Relaxed structures: HgZn6S5Se2

One point defect at a time was put into HgZn6S5Se2: S vacancy (site 1 of 5); Se-on-S antisite (site 2 of 5); Zn vacancy (site 4 of 6). The perfect cell has 42 atoms. Its lattice was held, and the atoms relaxed.

HgZn6S5Se2 (R3m), relaxed in r2SCAN:
{"group": "R3m", "cell": {"a": 3.897, "c": 67.837}, "sites": [["Hg", "3a", 0, 0, 0.2882], ["S", "3a", 0, 0, 0.1765], ["S", "3a", 0, 0, 0.3251], ["S", "3a", 0, 0, 0.4646], ["S", "3a", 0, 0, 0.7527], ["S", "3a", 0, 0, 0.8885], ["Se", "3a", 0, 0, 0.0386], ["Se", "3a", 0, 0, 0.6019], ["Zn", "3a", 0, 0, 0.0024], ["Zn", "3a", 0, 0, 0.1421], ["Zn", "3a", 0, 0, 0.4302], ["Zn", "3a", 0, 0, 0.5659], ["Zn", "3a", 0, 0, 0.7184], ["Zn", "3a", 0, 0, 0.8541]]}

HgZn6S5Se2 (R3m), relaxed in PBEsol:
{"group": "R3m", "cell": {"a": 3.873, "c": 67.379}, "sites": [["Hg", "3a", 0, 0, 0.7118], ["S", "3a", 0, 0, 0.1114], ["S", "3a", 0, 0, 0.2473], ["S", "3a", 0, 0, 0.5353], ["S", "3a", 0, 0, 0.6749], ["S", "3a", 0, 0, 0.8234], ["Se", "3a", 0, 0, 0.398], ["Se", "3a", 0, 0, 0.9615], ["Zn", "3a", 0, 0, 0.1459], ["Zn", "3a", 0, 0, 0.2815], ["Zn", "3a", 0, 0, 0.434], ["Zn", "3a", 0, 0, 0.5698], ["Zn", "3a", 0, 0, 0.8578], ["Zn", "3a", 0, 0, 0.9976]]}

A neutral S vacancy (site 1 of 5) in HgZn6S5Se2 (R3m), 42-atom cell, relaxed in r2SCAN:
41
Lattice="5.8458 -3.3751 0 5.8458 3.3751 0 -1.9486 1.125 22.6124" pbc="T T T"
S 3.806 -2.198 0.491
S 7.7 -2.162 0.479
S 5.722 1.162 0.479
Hg 3.831 -2.212 3.013
Hg 5.779 1.136 3
Hg 1.905 1.177 3
Se 1.886 -1.089 4.356
Se 5.799 -1.107 4.376
Se 3.858 2.281 4.376
Zn 1.973 -1.139 6.812
Zn 5.87 -1.141 6.83
Zn 3.923 2.237 6.83
S 0.034 -0.019 7.603
S 3.922 -0.015 7.593
S 7.819 -0.014 7.593
Zn 0.073 -0.042 9.95
Zn 3.952 -0.024 9.936
Zn 7.842 -0.035 9.936
S 3.962 -2.287 10.681
S 2.017 1.101 10.737
S 5.9 1.078 10.737
Zn 4.026 -2.325 13
Zn 5.901 1.031 13.092
Zn 2.058 1.124 13.092
S 2.037 -1.176 13.733
S 5.923 -1.229 13.89
S 4.026 2.235 13.89
Zn 2.397 -1.384 15.961
Zn 5.803 -1.453 16.286
Zn 4.16 2.451 16.286
S 7.812 -0.085 16.821
S 3.98 0.028 16.821
Zn -0.229 0.132 18.463
Zn 3.765 0.064 19.157
Zn 7.673 0.082 19.157
Se 1.703 1.136 19.832
Se 5.713 1.332 19.832
Se 3.837 -2.215 19.929
Zn 1.806 1.161 22.309
Zn 5.743 1.231 22.309
Zn 3.82 -2.205 22.378

A neutral S vacancy (site 1 of 5) in HgZn6S5Se2 (R3m), 42-atom cell, relaxed in PBEsol:
41
Lattice="5.8097 -3.3542 0 5.8097 3.3542 0 -1.9366 1.1181 22.4596" pbc="T T T"
S 3.786 -2.186 0.491
S 7.655 -2.147 0.479
S 5.687 1.152 0.479
Hg 3.801 -2.194 2.988
Hg 5.738 1.126 2.976
Hg 1.894 1.177 2.976
Se 1.867 -1.078 4.316
Se 5.759 -1.101 4.34
Se 3.833 2.271 4.34
Zn 1.962 -1.133 6.763
Zn 5.835 -1.135 6.784
Zn 3.9 2.223 6.784
S 0.034 -0.02 7.549
S 3.898 -0.015 7.538
S 7.772 -0.013 7.538
Zn 0.073 -0.042 9.885
Zn 3.927 -0.024 9.87
Zn 7.794 -0.035 9.87
S 3.937 -2.273 10.609
S 2.004 1.095 10.665
S 5.863 1.071 10.665
Zn 4 -2.31 12.918
Zn 5.865 1.022 13.009
Zn 2.047 1.118 13.009
S 2.024 -1.168 13.637
S 5.888 -1.221 13.802
S 4.002 2.22 13.802
Zn 2.383 -1.376 15.859
Zn 5.769 -1.449 16.182
Zn 4.14 2.437 16.182
S 7.765 -0.095 16.71
S 3.965 0.032 16.71
Zn -0.23 0.133 18.319
Zn 3.74 0.064 19.03
Zn 7.624 0.084 19.03
Se 1.679 1.124 19.694
Se 5.676 1.338 19.694
Se 3.823 -2.207 19.794
Zn 3.8 -2.194 22.233
Zn 1.795 1.152 22.161
Zn 5.71 1.224 22.161

A neutral Se-on-S antisite (site 2 of 5) in HgZn6S5Se2 (R3m), 42-atom cell, relaxed in r2SCAN:
42
Lattice="5.8458 -3.3751 0 5.8458 3.3751 0 -1.9486 1.125 22.6124" pbc="T T T"
S 3.897 -2.25 0.562
S 1.949 1.126 0.557
S 5.845 1.125 0.557
Hg 3.902 -2.253 3.065
Hg 1.951 1.126 3.059
Hg 5.846 1.123 3.059
Se 1.949 -1.125 4.378
Se 5.849 -1.125 4.386
Se 3.899 2.247 4.386
Zn 1.948 -1.125 6.812
Zn 5.846 -1.125 6.822
Zn 3.897 2.25 6.822
S 0.003 -0.001 7.543
S 3.894 -0.002 7.543
S 7.795 0.003 7.543
Zn 0.004 -0.003 9.872
Zn 3.892 -0.003 9.872
Zn 7.794 0.005 9.872
S 3.907 -2.255 10.604
S 1.948 1.136 10.604
S 5.836 1.12 10.604
Zn 3.964 -2.288 12.93
Zn 5.779 1.087 12.93
Zn 1.948 1.202 12.93
Se 1.948 -1.125 13.7
S 5.846 -1.125 13.711
S 3.897 2.25 13.711
Zn 5.845 -1.125 16.049
Zn 3.897 2.25 16.049
Zn 1.948 -1.125 16.123
S -0.011 0.006 16.803
S 3.907 0.006 16.803
S 7.794 -0.012 16.803
Zn -0.008 0.005 19.122
Zn 3.904 0.005 19.122
Zn 7.794 -0.008 19.122
Se 3.892 -2.247 20.009
Se 1.948 1.12 20.009
Se 5.85 1.128 20.009
Zn 3.896 -2.249 22.455
Zn 1.948 1.124 22.455
Zn 5.847 1.126 22.455

A neutral Se-on-S antisite (site 2 of 5) in HgZn6S5Se2 (R3m), 42-atom cell, relaxed in PBEsol:
42
Lattice="5.8097 -3.3542 0 5.8097 3.3542 0 -1.9366 1.1181 22.4596" pbc="T T T"
S 3.874 -2.236 0.565
S 1.937 1.118 0.559
S 5.81 1.118 0.559
Hg 3.877 -2.238 3.043
Hg 1.937 1.12 3.036
Hg 5.808 1.116 3.036
Se 1.936 -1.118 4.343
Se 5.812 -1.117 4.351
Se 3.874 2.233 4.351
Zn 1.936 -1.118 6.765
Zn 5.81 -1.118 6.775
Zn 3.873 2.236 6.775
S 0.002 -0.001 7.487
S 3.87 -0.002 7.487
S 7.746 0.003 7.487
Zn 0.004 -0.002 9.804
Zn 3.868 -0.003 9.804
Zn 7.746 0.006 9.804
S 3.882 -2.241 10.529
S 1.936 1.129 10.528
S 5.8 1.113 10.528
Zn 3.941 -2.275 12.841
Zn 5.741 1.079 12.841
Zn 1.936 1.197 12.841
Se 1.936 -1.118 13.605
S 5.809 -1.118 13.617
S 3.873 2.236 13.617
Zn 5.81 -1.118 15.942
Zn 3.873 2.236 15.942
Zn 1.936 -1.118 16.017
S -0.011 0.006 16.687
S 3.884 0.006 16.687
S 7.746 -0.012 16.687
Zn -0.008 0.005 18.992
Zn 3.881 0.005 18.993
Zn 7.746 -0.009 18.993
Se 3.868 -2.233 19.879
Se 1.936 1.112 19.879
Se 5.815 1.121 19.879
Zn 3.872 -2.235 22.312
Zn 1.937 1.116 22.312
Zn 5.811 1.119 22.312

A neutral Zn vacancy (site 4 of 6) in HgZn6S5Se2 (R3m), 42-atom cell, relaxed in r2SCAN:
41
Lattice="5.8458 -3.3751 0 5.8458 3.3751 0 -1.9486 1.125 22.6124" pbc="T T T"
S 3.898 -2.25 0.554
S 1.949 1.124 0.554
S 5.845 1.125 0.551
Hg 3.899 -2.25 3.047
Hg 1.95 1.124 3.047
Hg 5.846 1.125 3.042
Se 5.847 -1.123 4.408
Se 3.899 2.249 4.408
Se 7.793 2.248 4.408
Zn 5.845 -1.121 6.929
Zn 3.899 2.249 6.929
Zn 7.79 2.249 6.929
S -0.001 0.003 7.579
S 3.894 -0.001 7.579
S 7.796 -0.001 7.58
Zn 3.939 0.025 10.004
Zn 7.75 0.025 10.005
Zn 5.844 3.326 10.004
S 3.896 -2.249 10.628
S 1.947 1.126 10.628
S 5.844 1.126 10.669
Zn 3.897 -2.25 13.008
Zn 1.948 1.125 13.008
S 5.846 -1.168 13.668
S 1.985 -1.104 13.668
S 3.86 2.272 13.667
Zn 1.951 -1.125 15.946
Zn 5.847 -1.127 15.946
Zn 3.897 2.25 15.945
S 3.905 0.003 16.753
S 7.789 0.003 16.753
S 5.847 3.367 16.753
Zn 3.899 0.001 19.044
Zn 7.794 0 19.044
Zn 5.846 3.373 19.044
Se 3.898 -2.25 19.976
Se 1.949 1.125 19.976
Se 5.847 1.125 19.981
Zn 3.897 -2.249 22.398
Zn 1.948 1.125 22.398
Zn 5.847 1.125 22.402

A neutral Zn vacancy (site 4 of 6) in HgZn6S5Se2 (R3m), 42-atom cell, relaxed in PBEsol:
41
Lattice="5.8097 -3.3542 0 5.8097 3.3542 0 -1.9366 1.1181 22.4596" pbc="T T T"
S 3.873 -2.236 0.556
S 1.936 1.118 0.556
S 5.809 1.118 0.554
Hg 3.875 -2.236 3.028
Hg 1.937 1.116 3.028
Hg 5.809 1.118 3.026
Se 5.811 -1.117 4.379
Se 3.874 2.236 4.379
Se 7.746 2.234 4.379
Zn 5.809 -1.115 6.883
Zn 3.874 2.236 6.883
Zn 7.744 2.236 6.883
S -0.001 0.001 7.535
S 3.871 0 7.535
S 7.746 0 7.535
Zn 3.92 0.028 9.94
Zn 7.697 0.028 9.941
Zn 5.808 3.3 9.94
S 3.872 -2.235 10.557
S 1.935 1.119 10.557
S 5.808 1.119 10.639
Zn 3.873 -2.236 12.925
Zn 1.936 1.118 12.925
S 1.951 -1.109 13.558
S 5.81 -1.135 13.558
S 3.858 2.245 13.558
Zn 1.94 -1.117 15.828
Zn 5.81 -1.122 15.828
Zn 3.872 2.237 15.828
S 3.88 0.003 16.627
S 7.741 0.003 16.627
S 5.81 3.347 16.627
Zn 3.875 0 18.908
Zn 7.746 0 18.908
Zn 5.81 3.352 18.908
Se 3.874 -2.236 19.84
Se 1.937 1.118 19.84
Se 5.811 1.118 19.844
Zn 3.873 -2.236 22.254
Zn 1.936 1.118 22.254
Zn 5.81 1.118 22.257
